Relaxed structures: Ta3NiSi4

Biaxial strain was applied to Ta3NiSi4 in the (001) plane. Positive strain is tensile. Indices refer to the conventional cell of the ordered crystal (Pm). The atoms and the rest of the lattice relaxed, so that the only stress is the imposed one.

Ta3NiSi4 (Pm), relaxed in RPBE (SIESTA):
{"group": "Pm", "cell": {"a": 4.959, "b": 3.779, "c": 6.5, "beta": 99.81}, "sites": [["Ni", "1a", 0.9568, 0, 0.0852], ["Si", "1a", 0.0794, 0, 0.5336], ["Si", "1a", 0.4269, 0, 0.0789], ["Si", "1b", 0.7109, 0.5, 0.0048], ["Si", "1b", 0.7829, 0.5, 0.4469], ["Ta", "1a", 0.6098, 0, 0.6983], ["Ta", "1b", 0.1562, 0.5, 0.8235], ["Ta", "1b", 0.2771, 0.5, 0.3287]]}

Ta3NiSi4 (Pm), -1.5% biaxial strain in the (001) plane, relaxed in PBEsol (VASP):
{"group": "Pm", "cell": {"a": 4.821, "b": 3.687, "c": 6.574, "beta": 100.53}, "sites": [["Ni", "1a", 0.961, 0, 0.0762], ["Si", "1a", 0.0779, 0, 0.5373], ["Si", "1a", 0.4371, 0, 0.0869], ["Si", "1b", 0.7179, 0.5, 0.0011], ["Si", "1b", 0.7741, 0.5, 0.4488], ["Ta", "1a", 0.6107, 0, 0.6997], ["Ta", "1b", 0.1609, 0.5, 0.8235], ["Ta", "1b", 0.2605, 0.5, 0.3265]]}

Ta3NiSi4 (Pm), -1.5% biaxial strain in the (001) plane, relaxed in RPBE (SIESTA):
{"group": "Pm", "cell": {"a": 4.885, "b": 3.722, "c": 6.723, "beta": 100.6}, "sites": [["Ni", "1a", 0.9605, 0, 0.0773], ["Si", "1a", 0.0779, 0, 0.5404], ["Si", "1a", 0.4399, 0, 0.0897], ["Si", "1b", 0.7139, 0.5, 0.9929], ["Si", "1b", 0.7749, 0.5, 0.4472], ["Ta", "1a", 0.6107, 0, 0.6979], ["Ta", "1b", 0.1612, 0.5, 0.8249], ["Ta", "1b", 0.2609, 0.5, 0.3297]]}

Ta3NiSi4 (Pm), -3% biaxial strain in the (001) plane, relaxed in PBEsol (VASP):
{"group": "Pm", "cell": {"a": 4.748, "b": 3.631, "c": 6.764, "beta": 100.98}, "sites": [["Ni", "1a", 0.9644, 0, 0.0717], ["Si", "1a", 0.0788, 0, 0.5414], ["Si", "1a", 0.4469, 0, 0.0946], ["Si", "1b", 0.7176, 0.5, 0.9928], ["Si", "1b", 0.7676, 0.5, 0.4499], ["Ta", "1a", 0.613, 0, 0.7007], ["Ta", "1b", 0.1626, 0.5, 0.824], ["Ta", "1b", 0.2492, 0.5, 0.325]]}

Ta3NiSi4 (Pm), -3% biaxial strain in the (001) plane, relaxed in RPBE (SIESTA):
{"group": "Pm", "cell": {"a": 4.811, "b": 3.666, "c": 6.92, "beta": 101.15}, "sites": [["Ni", "1a", 0.964, 0, 0.0724], ["Si", "1a", 0.0788, 0, 0.5446], ["Si", "1a", 0.4507, 0, 0.0984], ["Si", "1b", 0.7129, 0.5, 0.9846], ["Si", "1b", 0.7681, 0.5, 0.4482], ["Ta", "1a", 0.613, 0, 0.698], ["Ta", "1b", 0.163, 0.5, 0.8254], ["Ta", "1b", 0.2496, 0.5, 0.3284]]}

Ta3NiSi4 (Pm), -4.5% biaxial strain in the (001) plane, relaxed in PBEsol (VASP):
{"group": "Pm", "cell": {"a": 4.676, "b": 3.575, "c": 6.954, "beta": 101.4}, "sites": [["Ni", "1a", 0.9683, 0, 0.0683], ["Si", "1a", 0.0807, 0, 0.544], ["Si", "1a", 0.457, 0, 0.1021], ["Si", "1b", 0.7157, 0.5, 0.9859], ["Si", "1b", 0.7608, 0.5, 0.4518], ["Ta", "1a", 0.616, 0, 0.7023], ["Ta", "1b", 0.1631, 0.5, 0.8242], ["Ta", "1b", 0.2383, 0.5, 0.3213]]}

Ta3NiSi4 (Pm), -4.5% biaxial strain in the (001) plane, relaxed in RPBE (SIESTA):
{"group": "Pm", "cell": {"a": 4.737, "b": 3.609, "c": 7.109, "beta": 101.53}, "sites": [["Ni", "1a", 0.9683, 0, 0.0685], ["Si", "1a", 0.0808, 0, 0.5466], ["Si", "1a", 0.4611, 0, 0.106], ["Si", "1b", 0.7107, 0.5, 0.9791], ["Si", "1b", 0.7613, 0.5, 0.4506], ["Ta", "1a", 0.6159, 0, 0.6997], ["Ta", "1b", 0.1629, 0.5, 0.8254], ["Ta", "1b", 0.2389, 0.5, 0.3241]]}

Ta3NiSi4 (Pm), -4.5% biaxial strain in the (001) plane, other dimensions held, relaxed in PBEsol (VASP):
{"group": "Pm", "cell": {"a": 4.675, "b": 3.575, "c": 6.374, "beta": 99.7}, "sites": [["Ni", "1a", 0.9587, 0, 0.0851], ["Si", "1a", 0.0788, 0, 0.5344], ["Si", "1a", 0.4358, 0, 0.0861], ["Si", "1b", 0.7122, 0.5, 0.0056], ["Si", "1b", 0.7778, 0.5, 0.4427], ["Ta", "1a", 0.6113, 0, 0.6991], ["Ta", "1b", 0.1572, 0.5, 0.822], ["Ta", "1b", 0.2682, 0.5, 0.3251]]}

Ta3NiSi4 (Pm), -4.5% biaxial strain in the (001) plane, other dimensions held, relaxed in RPBE (SIESTA):
{"group": "Pm", "cell": {"a": 4.736, "b": 3.609, "c": 6.49, "beta": 99.34}, "sites": [["Ni", "1a", 0.9567, 0, 0.0882], ["Si", "1a", 0.08, 0, 0.5365], ["Si", "1a", 0.4345, 0, 0.0854], ["Si", "1b", 0.7075, 0.5, 0.0004], ["Si", "1b", 0.781, 0.5, 0.4407], ["Ta", "1a", 0.6117, 0, 0.6984], ["Ta", "1b", 0.156, 0.5, 0.8228], ["Ta", "1b", 0.2726, 0.5, 0.3277]]}
